Crystal record: MnPd5P (P4/mmm)

This crystal was modelled from MnNi5P (P4/mmm) by replacing Ni by Pd.

How was it computed?
We optimised the atoms and lattice with plane-wave PBEsol in VASP, keeping the symmetry. For comparison we relaxed it with the machine-learned potential MACE-MPA-0.

Computing times, on virtual CPUs of a shared AMD EPYC server
Method | k-points | One run
PBEsol (VASP) | 11×11×6 | not given
TASK (VASP) | 11×11×6 | not given
r2SCAN (VASP) | 11×11×6 | not given
MACE-MPA-0 | n/a | under 1 s on 1 CPU
PBEsol+DMFT (w2dynamics) | 12×12×8 | 31 min on 8 CPUs
One run is the wall time to compute the 7-atom cell from scratch, at fixed geometry with those k-points, plus any analysis of its bands, orbitals and charges, which differs between methods. DMFT's k-points and times are for primitive cells, which can have fewer atoms, and one run covers its bands and all the iterations of its loop.

The formation energy's elemental references include antiferromagnetic fcc Mn and orthorhombic P. The anisotropy is the energy with the spins across an axis, as a mean over such directions, less that with them along it. Here that axis is the crystal's main axis of symmetry. It is the spin-orbit part alone, with no dipolar or shape energy, for a perfectly ordered crystal at 0 K, from the magnetic force theorem on a finer k-mesh than the one listed (in the first method, 17×17×10). In tests on 17 metals, PBEsol gave the measured sign for 16, but came within a factor of two for only 10. Bulk MnPd5P was computed with parallel spins. At its relaxed geometry under PBEsol, one antiparallel start ends about 80 meV per magnetic atom higher, and no other order was tried.

Where are the atoms?
The crystal is tetragonal (P4/mmm). Its primitive cell in POSCAR format:
MnPd5P
1.0
3.8776 0 0
0 3.8776 0
0 0 6.7447
P Mn Pd
1 1 5
Direct
0.5 0.5 0.5
0 0 0
0.5 0.5 0
0 0.5 0.2915
0 0.5 0.7085
0.5 0 0.2915
0.5 0 0.7085

What is known of its stability?
At 0 K, MACE-MPA-0 finds no imaginary vibration in a supercell of 56 atoms.

What does the calculation predict?
Property | Method and value
Formation energy (eV/atom) | PBEsol gives −0.430, MACE-MPA-0 gives −0.420
Spin moment per atom (μB) | PBEsol gives 0.63
Volume per atom (Å³) | PBEsol gives 14.49, MACE-MPA-0 gives 15.23
Magnetocrystalline anisotropy (positive for an easy axis), in meV/atom | PBEsol gives −0.011

It has no band gap in PBEsol. Dynamical mean-field theory (PBEsol+DMFT in w2dynamics; U = 6 eV and J = 0.76 eV on Mn d; U = 5.1 eV and J = 0.7 eV on Pd d; a static U of 2 eV on P p) describes the paramagnet at 600 K. Such results depend on U and J, and some true Mott insulators stay metals. The paramagnet is a bad metal, in which d electrons of Mn scatter too strongly to form quasiparticles, so it has no mass enhancement. It has unscreened d moments of up to 4.2 μB.

What has been measured?
The measured lattice constant a is 3.899 Å at 300 K (Dissanayaka Mudiyanselage et al., 2022; the middle of 3 reports), while PBEsol gives 3.878 Å. The measured lattice constant c is 6.867 Å at 300 K (Dissanayaka Mudiyanselage et al., 2022; the middle of 3 reports), while PBEsol gives 6.745 Å. The measured volume per atom is 14.91 Å³ at 300 K (Slade et al., 2023; one of 2 reports), while PBEsol gives 14.49 Å³. The measured saturation moment per atom is 0.5714 μB at 2 K (Mudiyanselage et al., 2022; it includes the orbital moment), while PBEsol gives 0.63 μB.